Relaxed structures: Zr2NiSi2

In Zr2NiSi2, one Si atom in 12 (4-fold site) was replaced by Ge, In or Sb. All runs used one cell of 30 atoms, in which the atoms and the lattice relaxed.

Zr2NiSi2 (C2/m), relaxed in r2SCAN+rVV10:
{"group": "C2/m", "cell": {"a": 9.801, "b": 3.876, "c": 9.479, "beta": 117.98}, "sites": [["Ni", "4i", 0.2194, 0.5, 0.8563], ["Si", "4i", 0.0169, 0.5, 0.3814], ["Si", "4i", 0.1453, 0.5, 0.0648], ["Zr", "4i", 0.0019, 0, 0.1754], ["Zr", "4i", 0.1898, 0, 0.6034]]}

Zr2NiSi2 (C2/m), relaxed in HSE06:
{"group": "C2/m", "cell": {"a": 9.77, "b": 3.892, "c": 9.472, "beta": 118.1}, "sites": [["Ni", "4i", 0.2208, 0.5, 0.8568], ["Si", "4i", 0.0165, 0.5, 0.3806], ["Si", "4i", 0.1454, 0.5, 0.0651], ["Zr", "4i", 0.0007, 0, 0.1754], ["Zr", "4i", 0.1885, 0, 0.6014]]}

Ge substituting for Si (4-fold site) in Zr2NiSi2 (C2/m), 1 in 12, relaxed in r2SCAN:
30
Lattice="-4.9072 -5.8431 0.007 -4.9072 5.8431 0.007 4.4419 0 -8.4178" pbc="T T T"
Si 0.682 -3.9 -7.869
Si 0.736 0 -7.864
Si 0.682 3.9 -7.869
Ni 1.648 -1.958 -7.192
Ni 1.648 1.958 -7.192
Ni -3.294 0 -7.138
Zr -1.226 -1.954 -6.931
Zr -6.133 0 -6.923
Zr -1.226 1.954 -6.931
Si -1.991 -3.892 -5.2
Si -1.985 0 -5.196
Si -1.991 3.892 -5.2
Zr -4.088 -1.946 -5.067
Zr 0.821 0 -5.08
Zr -4.088 1.946 -5.067
Zr -1.286 -1.947 -3.336
Zr -6.198 0 -3.344
Zr -1.286 1.947 -3.336
Si -3.387 -3.897 -3.211
Si -3.387 0 -3.202
Si -3.387 3.897 -3.211
Zr -4.138 -1.96 -1.47
Zr 0.759 0 -1.474
Zr -4.138 1.96 -1.47
Ni -7.039 -1.995 -1.227
Ni -2.109 0 -1.233
Ni -7.039 1.995 -1.227
Si -6.046 -3.905 -0.532
Ge -6.056 0 -0.532
Si -6.046 3.905 -0.532

Ge substituting for Si (4-fold site) in Zr2NiSi2 (C2/m), 1 in 12, relaxed in PBEsol:
30
Lattice="-4.8757 -5.8048 0.0008 -4.8757 5.8048 0.0008 4.4029 0 -8.3618" pbc="T T T"
Si 0.671 -3.874 -7.824
Si 0.722 0 -7.819
Si 0.671 3.874 -7.824
Ni 1.631 -1.945 -7.136
Ni -3.277 0 -7.092
Ni 1.631 1.945 -7.136
Zr -1.219 -1.94 -6.89
Zr -6.096 0 -6.889
Zr -1.219 1.94 -6.89
Si -1.972 -3.867 -5.168
Si -1.967 0 -5.164
Si -1.972 3.867 -5.168
Zr 0.814 0 -5.052
Zr -4.064 -1.934 -5.046
Zr -4.064 1.934 -5.046
Zr -1.287 -1.934 -3.314
Zr -6.167 0 -3.325
Zr -1.287 1.934 -3.314
Si -3.383 -3.872 -3.199
Si -3.383 0 -3.191
Si -3.383 3.872 -3.199
Zr -4.121 -1.946 -1.467
Zr 0.746 0 -1.466
Zr -4.121 1.946 -1.467
Ni -6.996 -1.979 -1.239
Ni -2.098 0 -1.239
Ni -6.996 1.979 -1.239
Si -6.011 -3.879 -0.534
Ge -6.02 0 -0.533
Si -6.011 3.879 -0.534

Ge substituting for Si (4-fold site) in Zr2NiSi2 (C2/m), 1 in 12, relaxed in r2SCAN+rVV10:
30
Lattice="-4.8968 -5.829 0.006 -4.8968 5.829 0.006 4.4309 0 -8.3992" pbc="T T T"
Si 0.679 -3.891 -7.853
Si 0.679 3.891 -7.853
Si 0.732 0 -7.848
Ni 1.643 -1.953 -7.176
Ni 1.643 1.953 -7.176
Ni -3.287 0 -7.124
Zr -1.223 -1.949 -6.916
Zr -6.12 0 -6.91
Zr -1.223 1.949 -6.916
Si -1.987 -3.883 -5.19
Si -1.982 0 -5.185
Si -1.987 3.883 -5.19
Zr -4.08 -1.941 -5.058
Zr 0.818 0 -5.07
Zr -4.08 1.941 -5.058
Zr -1.284 -1.943 -3.328
Zr -6.185 0 -3.336
Zr -1.284 1.943 -3.328
Si -3.381 -3.888 -3.204
Si -3.382 0 -3.196
Si -3.381 3.888 -3.204
Zr -4.132 -1.955 -1.468
Zr 0.756 0 -1.471
Zr -4.132 1.955 -1.468
Ni -7.023 -1.989 -1.226
Ni -2.105 0 -1.232
Ni -7.023 1.989 -1.226
Si -6.034 -3.896 -0.531
Ge -6.043 0 -0.531
Si -6.034 3.896 -0.531

Ge substituting for Si (4-fold site) in Zr2NiSi2 (C2/m), 1 in 12, relaxed in HSE06:
30
Lattice="-4.8817 -5.8565 0.015 -4.8817 5.8565 0.015 4.4326 0 -8.389" pbc="T T T"
Si 0.691 -3.908 -7.835
Si 0.74 0 -7.831
Si 0.691 3.908 -7.835
Ni 1.638 -1.96 -7.168
Ni 1.638 1.96 -7.168
Ni -3.274 0 -7.114
Zr -1.217 -1.959 -6.899
Zr -6.097 0 -6.883
Zr -1.217 1.959 -6.899
Si -1.971 -3.902 -5.183
Si -1.966 0 -5.179
Si -1.971 3.902 -5.183
Zr -4.053 -1.951 -5.024
Zr 0.83 0 -5.044
Zr -4.053 1.951 -5.024
Zr -1.278 -1.952 -3.335
Zr -6.164 0 -3.334
Zr -1.278 1.952 -3.335
Si -3.365 -3.906 -3.183
Si -3.364 0 -3.174
Si -3.365 3.906 -3.183
Zr -4.106 -1.964 -1.457
Zr 0.766 0 -1.469
Zr -4.106 1.964 -1.457
Ni -6.989 -1.998 -1.203
Ni -2.084 0 -1.217
Ni -6.989 1.998 -1.203
Si -6.014 -3.914 -0.521
Ge -6.019 0 -0.522
Si -6.014 3.914 -0.521

In substituting for Si (4-fold site) in Zr2NiSi2 (C2/m), 1 in 12, relaxed in r2SCAN:
30
Lattice="-4.9007 -5.9013 0.0071 -4.9007 5.9013 0.0071 4.4365 0 -8.4833" pbc="T T T"
Si 0.74 -3.961 -7.944
Si 0.802 0 -7.929
Si 0.74 3.961 -7.944
Ni 1.646 -1.991 -7.222
Ni 1.646 1.991 -7.222
Ni -3.388 0 -7.053
Zr -6.138 0 -6.982
Zr -1.193 -2.029 -6.945
Zr -1.193 2.029 -6.945
Si -1.982 -3.934 -5.24
Si -1.963 0 -5.25
Si -1.982 3.934 -5.24
Zr -4.075 -1.958 -5.104
Zr 0.836 0 -5.117
Zr -4.075 1.958 -5.104
Zr -1.298 -1.961 -3.371
Zr -6.21 0 -3.428
Zr -1.298 1.961 -3.371
Si -3.403 -3.934 -3.251
Si -3.403 3.934 -3.251
Si -3.4 0 -3.217
Zr -4.12 -1.998 -1.483
Zr 0.75 0 -1.505
Zr -4.12 1.998 -1.483
Ni -7.056 -2.119 -1.308
Ni -2.084 0 -1.28
Ni -7.056 2.119 -1.308
Si -6.038 -3.958 -0.522
In -6.119 0 -0.494
Si -6.038 3.958 -0.522

In substituting for Si (4-fold site) in Zr2NiSi2 (C2/m), 1 in 12, relaxed in PBEsol:
30
Lattice="-4.8707 -5.8618 0.0006 -4.8707 5.8618 0.0006 4.3982 0 -8.4194" pbc="T T T"
Si 0.723 -3.932 -7.888
Si 0.783 0 -7.875
Si 0.723 3.932 -7.888
Ni 1.63 -1.976 -7.167
Ni 1.63 1.976 -7.167
Ni -3.371 0 -7.005
Zr -1.191 -2.011 -6.897
Zr -6.105 0 -6.94
Zr -1.191 2.011 -6.897
Si -1.968 -3.908 -5.204
Si -1.948 0 -5.21
Si -1.968 3.908 -5.204
Zr -4.057 -1.946 -5.077
Zr 0.824 0 -5.085
Zr -4.057 1.946 -5.077
Zr -6.177 0 -3.406
Zr -1.296 -1.948 -3.346
Zr -1.296 1.948 -3.346
Si -3.398 -3.91 -3.237
Si -3.394 0 -3.205
Si -3.398 3.91 -3.237
Zr -4.103 -1.984 -1.482
Zr 0.744 0 -1.493
Zr -4.103 1.984 -1.482
Ni -7.015 -2.099 -1.314
Ni -2.076 0 -1.28
Ni -7.015 2.099 -1.314
Si -6 -3.931 -0.525
In -6.077 0 -0.497
Si -6 3.931 -0.525

In substituting for Si (4-fold site) in Zr2NiSi2 (C2/m), 1 in 12, relaxed in r2SCAN+rVV10:
30
Lattice="-4.8886 -5.886 0.0063 -4.8886 5.886 0.0063 4.4242 0 -8.4673" pbc="T T T"
Si 0.739 -3.95 -7.932
Si 0.799 0 -7.918
Si 0.739 3.95 -7.932
Ni 1.639 -1.985 -7.206
Ni 1.639 1.985 -7.206
Zr -6.123 0 -6.97
Ni -3.38 0 -7.04
Zr -1.19 -2.022 -6.933
Zr -1.19 2.022 -6.933
Si -1.976 -3.924 -5.23
Si -1.957 0 -5.24
Si -1.976 3.924 -5.23
Zr -4.066 -1.953 -5.097
Zr 0.833 0 -5.11
Zr -4.066 1.953 -5.097
Zr -1.296 -1.955 -3.363
Zr -6.195 0 -3.418
Zr -1.296 1.955 -3.363
Si -3.397 -3.924 -3.246
Si -3.395 0 -3.213
Si -3.397 3.924 -3.246
Zr -4.113 -1.992 -1.481
Zr 0.747 0 -1.502
Zr -4.113 1.992 -1.481
Ni -7.035 -2.111 -1.311
Ni -2.078 0 -1.281
Ni -7.035 2.111 -1.311
Si -6.025 -3.947 -0.52
In -6.106 0 -0.491
Si -6.025 3.947 -0.52

In substituting for Si (4-fold site) in Zr2NiSi2 (C2/m), 1 in 12, relaxed in HSE06:
30
Lattice="-4.8792 -5.9074 0.0151 -4.8792 5.9074 0.0151 4.4309 0 -8.4576" pbc="T T T"
Si 0.745 -3.963 -7.917
Si 0.807 0 -7.902
Si 0.745 3.963 -7.917
Ni 1.64 -1.992 -7.202
Ni 1.64 1.992 -7.202
Ni -3.367 0 -7.037
Zr 3.653 0 -6.973
Zr -1.182 -2.032 -6.914
Zr -1.182 2.032 -6.914
Si -1.963 -3.939 -5.225
Si -1.945 0 -5.239
Si -1.963 3.939 -5.225
Zr -4.042 -1.96 -5.065
Zr 0.847 0 -5.085
Zr -4.042 1.96 -5.065
Zr -1.293 -1.964 -3.37
Zr -6.182 0 -3.418
Zr -1.293 1.964 -3.37
Si -3.383 -3.937 -3.222
Si -3.378 0 -3.191
Si -3.383 3.937 -3.222
Zr -4.095 -1.999 -1.472
Zr 0.752 0 -1.503
Zr -4.095 1.999 -1.472
Ni -7.014 -2.12 -1.28
Ni -2.064 0 -1.259
Ni -7.014 2.12 -1.28
Si -6.009 -3.961 -0.508
In -6.086 0 -0.484
Si -6.009 3.961 -0.508

Sb substituting for Si (4-fold site) in Zr2NiSi2 (C2/m), 1 in 12, relaxed in r2SCAN:
30
Lattice="-4.9349 -5.8637 -0.0013 -4.9349 5.8637 -0.0013 4.4527 0 -8.4637" pbc="T T T"
Si 0.669 -3.924 -7.912
Si 0.848 0 -7.901
Si 0.669 3.924 -7.912
Ni 1.662 -1.989 -7.227
Ni 1.662 1.989 -7.227
Ni -3.368 0 -7.101
Zr -6.17 0 -6.976
Zr -1.212 -1.997 -6.936
Zr -1.212 1.997 -6.936
Si -2.013 -3.907 -5.233
Si -1.996 0 -5.221
Si -2.013 3.907 -5.233
Zr -4.126 -1.952 -5.109
Zr 0.815 0 -5.123
Zr -4.126 1.952 -5.109
Zr -1.299 -1.955 -3.36
Zr -6.242 0 -3.429
Zr -1.299 1.955 -3.36
Si -3.426 -3.913 -3.258
Si -3.426 3.913 -3.258
Si -3.416 0 -3.232
Zr -4.146 -1.988 -1.489
Zr 0.725 0 -1.501
Zr -4.146 1.988 -1.489
Ni -7.132 -2.088 -1.281
Ni -2.122 0 -1.28
Ni -7.132 2.088 -1.281
Si -6.073 -3.935 -0.541
Sb -6.139 0 -0.539
Si -6.073 3.935 -0.541

Sb substituting for Si (4-fold site) in Zr2NiSi2 (C2/m), 1 in 12, relaxed in PBEsol:
30
Lattice="-4.8995 -5.8272 -0.0061 -4.8995 5.8272 -0.0061 4.4127 0 -8.4078" pbc="T T T"
Si 0.663 -3.9 -7.868
Si 0.834 0 -7.856
Si 0.663 3.9 -7.868
Ni 1.643 -1.977 -7.171
Ni 1.643 1.977 -7.171
Ni -3.349 0 -7.052
Zr -1.204 -1.982 -6.894
Zr -6.128 0 -6.938
Zr -1.204 1.982 -6.894
Si -1.992 -3.883 -5.2
Si -1.975 0 -5.187
Si -1.992 3.883 -5.2
Zr -4.098 -1.94 -5.084
Zr 0.808 0 -5.094
Zr -4.098 1.94 -5.084
Zr -6.205 0 -3.407
Zr -1.298 -1.943 -3.338
Zr -1.298 1.943 -3.338
Si -3.419 -3.89 -3.244
Si -3.41 0 -3.219
Si -3.419 3.89 -3.244
Zr -4.125 -1.974 -1.485
Zr 0.715 0 -1.492
Zr -4.125 1.974 -1.485
Ni -7.078 -2.07 -1.292
Ni -2.106 0 -1.285
Ni -7.078 2.07 -1.292
Si -6.034 -3.91 -0.539
Sb -6.095 0 -0.536
Si -6.034 3.91 -0.539

Sb substituting for Si (4-fold site) in Zr2NiSi2 (C2/m), 1 in 12, relaxed in r2SCAN+rVV10:
30
Lattice="-4.9231 -5.8498 -0.0019 -4.9231 5.8498 -0.0019 4.4411 0 -8.4463" pbc="T T T"
Si 0.668 -3.915 -7.897
Si 0.844 0 -7.887
Si 0.668 3.915 -7.897
Ni 1.657 -1.984 -7.212
Ni 1.657 1.984 -7.212
Ni -3.36 0 -7.086
Zr -6.155 0 -6.963
Zr -1.209 -1.991 -6.923
Zr -1.209 1.991 -6.923
Si -2.008 -3.898 -5.223
Si -1.99 0 -5.21
Si -2.008 3.898 -5.223
Zr -4.116 -1.947 -5.1
Zr 0.813 0 -5.114
Zr -4.116 1.947 -5.1
Zr -1.296 -1.95 -3.352
Zr -6.228 0 -3.421
Zr -1.296 1.95 -3.352
Si -3.419 -3.904 -3.251
Si -3.419 3.904 -3.251
Si -3.41 0 -3.226
Zr -4.138 -1.982 -1.487
Zr 0.723 0 -1.497
Zr -4.138 1.982 -1.487
Ni -7.113 -2.082 -1.28
Ni -2.116 0 -1.279
Ni -7.113 2.082 -1.28
Si -6.06 -3.925 -0.539
Sb -6.126 0 -0.537
Si -6.06 3.925 -0.539

Sb substituting for Si (4-fold site) in Zr2NiSi2 (C2/m), 1 in 12, relaxed in HSE06:
30
Lattice="-4.9144 -5.8693 0.0043 -4.9144 5.8693 0.0043 4.4438 0 -8.4281" pbc="T T T"
Si 0.67 -3.926 -7.87
Si 0.842 0 -7.861
Si 0.67 3.926 -7.87
Ni 1.651 -1.986 -7.205
Ni 1.651 1.986 -7.205
Ni -3.345 0 -7.087
Zr -1.213 -1.999 -6.902
Zr -6.143 0 -6.935
Zr -1.213 1.999 -6.902
Si -1.999 -3.912 -5.212
Si -1.982 0 -5.201
Si -1.999 3.912 -5.212
Zr -4.102 -1.956 -5.068
Zr 0.818 0 -5.088
Zr -4.102 1.956 -5.068
Zr -1.29 -1.957 -3.356
Zr -6.213 0 -3.417
Zr -1.29 1.957 -3.356
Si -3.407 -3.918 -3.23
Si -3.398 0 -3.206
Si -3.407 3.918 -3.23
Zr -4.117 -1.99 -1.476
Zr 0.73 0 -1.493
Zr -4.117 1.99 -1.476
Ni -7.089 -2.084 -1.251
Ni -2.107 0 -1.258
Ni -7.089 2.084 -1.251
Si -6.043 -3.938 -0.534
Sb -6.101 0 -0.536
Si -6.043 3.938 -0.534
